Relaxed structures: TiNbW2Al12

A uniaxial stress strained TiNbW2Al12 along [100]. Positive strain is tensile. Indices refer to the conventional cell of the ordered crystal (Pmmm). On the tetragonal axes of the simpler crystal in which Ti and Nb aren't told apart, [100] is of the type <100>. The atoms and the rest of the lattice relaxed, so that the only stress is the imposed one.

TiNbW2Al12 (Pmmm), relaxed in HSE06:
{"group": "Pmmm", "cell": {"a": 3.795, "b": 7.616, "c": 8.41}, "sites": [["Al", "1b", 0.5, 0, 0], ["Al", "1f", 0.5, 0.5, 0], ["Al", "2n", 0, 0.2539, 0.5], ["Al", "2q", 0, 0, 0.2489], ["Al", "2r", 0, 0.5, 0.2502], ["Al", "4v", 0.5, 0.251, 0.2494], ["Nb", "1d", 0.5, 0, 0.5], ["Ti", "1h", 0.5, 0.5, 0.5], ["W", "2m", 0, 0.2443, 0]]}

TiNbW2Al12 (Pmmm), +0.5% uniaxial strain along [100], relaxed in r2SCAN:
{"group": "Pmmm", "cell": {"a": 3.823, "b": 7.605, "c": 8.391}, "sites": [["Al", "1b", 0.5, 0, 0], ["Al", "1f", 0.5, 0.5, 0], ["Al", "2n", 0, 0.254, 0.5], ["Al", "2q", 0, 0, 0.2478], ["Al", "2r", 0, 0.5, 0.2493], ["Al", "4v", 0.5, 0.2512, 0.2489], ["Nb", "1d", 0.5, 0, 0.5], ["Ti", "1h", 0.5, 0.5, 0.5], ["W", "2m", 0, 0.2462, 0]]}

TiNbW2Al12 (Pmmm), +0.5% uniaxial strain along [100], relaxed in PBEsol:
{"group": "Pmmm", "cell": {"a": 3.816, "b": 7.592, "c": 8.388}, "sites": [["Al", "1b", 0.5, 0, 0], ["Al", "1f", 0.5, 0.5, 0], ["Al", "2n", 0, 0.2541, 0.5], ["Al", "2q", 0, 0, 0.2481], ["Al", "2r", 0, 0.5, 0.2492], ["Al", "4v", 0.5, 0.251, 0.2489], ["Nb", "1d", 0.5, 0, 0.5], ["Ti", "1h", 0.5, 0.5, 0.5], ["W", "2m", 0, 0.2462, 0]]}

TiNbW2Al12 (Pmmm), +0.5% uniaxial strain along [100], relaxed in HSE06:
{"group": "Pmmm", "cell": {"a": 3.816, "b": 7.597, "c": 8.406}, "sites": [["Al", "1b", 0.5, 0, 0], ["Al", "1f", 0.5, 0.5, 0], ["Al", "2n", 0, 0.254, 0.5], ["Al", "2q", 0, 0, 0.2486], ["Al", "2r", 0, 0.5, 0.2499], ["Al", "4v", 0.5, 0.251, 0.2496], ["Nb", "1d", 0.5, 0, 0.5], ["Ti", "1h", 0.5, 0.5, 0.5], ["W", "2m", 0, 0.2446, 0]]}

TiNbW2Al12 (Pmmm), +1% uniaxial strain along [100], relaxed in r2SCAN:
{"group": "Pmmm", "cell": {"a": 3.842, "b": 7.587, "c": 8.386}, "sites": [["Al", "1b", 0.5, 0, 0], ["Al", "1f", 0.5, 0.5, 0], ["Al", "2n", 0, 0.254, 0.5], ["Al", "2q", 0, 0, 0.2476], ["Al", "2r", 0, 0.5, 0.2492], ["Al", "4v", 0.5, 0.2512, 0.249], ["Nb", "1d", 0.5, 0, 0.5], ["Ti", "1h", 0.5, 0.5, 0.5], ["W", "2m", 0, 0.2468, 0]]}

TiNbW2Al12 (Pmmm), +1% uniaxial strain along [100], relaxed in PBEsol:
{"group": "Pmmm", "cell": {"a": 3.835, "b": 7.573, "c": 8.384}, "sites": [["Al", "1b", 0.5, 0, 0], ["Al", "1f", 0.5, 0.5, 0], ["Al", "2n", 0, 0.2541, 0.5], ["Al", "2q", 0, 0, 0.2478], ["Al", "2r", 0, 0.5, 0.2491], ["Al", "4v", 0.5, 0.2511, 0.249], ["Nb", "1d", 0.5, 0, 0.5], ["Ti", "1h", 0.5, 0.5, 0.5], ["W", "2m", 0, 0.2466, 0]]}

TiNbW2Al12 (Pmmm), +1% uniaxial strain along [100], relaxed in HSE06:
{"group": "Pmmm", "cell": {"a": 3.835, "b": 7.582, "c": 8.401}, "sites": [["Al", "1b", 0.5, 0, 0], ["Al", "1f", 0.5, 0.5, 0], ["Al", "2n", 0, 0.254, 0.5], ["Al", "2q", 0, 0, 0.2483], ["Al", "2r", 0, 0.5, 0.2496], ["Al", "4v", 0.5, 0.251, 0.2497], ["Nb", "1d", 0.5, 0, 0.5], ["Ti", "1h", 0.5, 0.5, 0.5], ["W", "2m", 0, 0.2449, 0]]}

TiNbW2Al12 (Pmmm), +1.5% uniaxial strain along [100], relaxed in r2SCAN:
{"group": "Pmmm", "cell": {"a": 3.861, "b": 7.57, "c": 8.382}, "sites": [["Al", "1b", 0.5, 0, 0], ["Al", "1f", 0.5, 0.5, 0], ["Al", "2n", 0, 0.254, 0.5], ["Al", "2q", 0, 0, 0.2473], ["Al", "2r", 0, 0.5, 0.249], ["Al", "4v", 0.5, 0.2513, 0.249], ["Nb", "1d", 0.5, 0, 0.5], ["Ti", "1h", 0.5, 0.5, 0.5], ["W", "2m", 0, 0.2472, 0]]}

TiNbW2Al12 (Pmmm), +1.5% uniaxial strain along [100], relaxed in PBEsol:
{"group": "Pmmm", "cell": {"a": 3.854, "b": 7.552, "c": 8.381}, "sites": [["Al", "1b", 0.5, 0, 0], ["Al", "1f", 0.5, 0.5, 0], ["Al", "2n", 0, 0.2541, 0.5], ["Al", "2q", 0, 0, 0.2475], ["Al", "2r", 0, 0.5, 0.249], ["Al", "4v", 0.5, 0.2512, 0.2491], ["Nb", "1d", 0.5, 0, 0.5], ["Ti", "1h", 0.5, 0.5, 0.5], ["W", "2m", 0, 0.2472, 0]]}

TiNbW2Al12 (Pmmm), +1.5% uniaxial strain along [100], relaxed in HSE06:
{"group": "Pmmm", "cell": {"a": 3.854, "b": 7.565, "c": 8.396}, "sites": [["Al", "1b", 0.5, 0, 0], ["Al", "1f", 0.5, 0.5, 0], ["Al", "2n", 0, 0.254, 0.5], ["Al", "2q", 0, 0, 0.248], ["Al", "2r", 0, 0.5, 0.2494], ["Al", "4v", 0.5, 0.2511, 0.2499], ["Nb", "1d", 0.5, 0, 0.5], ["Ti", "1h", 0.5, 0.5, 0.5], ["W", "2m", 0, 0.2455, 0]]}

TiNbW2Al12 (Pmmm), +1.5% uniaxial strain along [100], other dimensions held, relaxed in r2SCAN:
{"group": "Pmmm", "cell": {"a": 3.861, "b": 7.622, "c": 8.394}, "sites": [["Al", "1b", 0.5, 0, 0], ["Al", "1f", 0.5, 0.5, 0], ["Al", "2n", 0, 0.2539, 0.5], ["Al", "2q", 0, 0, 0.2474], ["Al", "2r", 0, 0.5, 0.2489], ["Al", "4v", 0.5, 0.2512, 0.2488], ["Nb", "1d", 0.5, 0, 0.5], ["Ti", "1h", 0.5, 0.5, 0.5], ["W", "2m", 0, 0.2466, 0]]}

TiNbW2Al12 (Pmmm), +1.5% uniaxial strain along [100], other dimensions held, relaxed in PBEsol:
{"group": "Pmmm", "cell": {"a": 3.854, "b": 7.611, "c": 8.393}, "sites": [["Al", "1b", 0.5, 0, 0], ["Al", "1f", 0.5, 0.5, 0], ["Al", "2n", 0, 0.2539, 0.5], ["Al", "2q", 0, 0, 0.2477], ["Al", "2r", 0, 0.5, 0.2488], ["Al", "4v", 0.5, 0.251, 0.2488], ["Nb", "1d", 0.5, 0, 0.5], ["Ti", "1h", 0.5, 0.5, 0.5], ["W", "2m", 0, 0.2465, 0]]}

TiNbW2Al12 (Pmmm), +1.5% uniaxial strain along [100], other dimensions held, relaxed in HSE06:
{"group": "Pmmm", "cell": {"a": 3.854, "b": 7.613, "c": 8.411}, "sites": [["Al", "1b", 0.5, 0, 0], ["Al", "1f", 0.5, 0.5, 0], ["Al", "2n", 0, 0.2538, 0.5], ["Al", "2q", 0, 0, 0.2482], ["Al", "2r", 0, 0.5, 0.2493], ["Al", "4v", 0.5, 0.251, 0.2496], ["Nb", "1d", 0.5, 0, 0.5], ["Ti", "1h", 0.5, 0.5, 0.5], ["W", "2m", 0, 0.2447, 0]]}
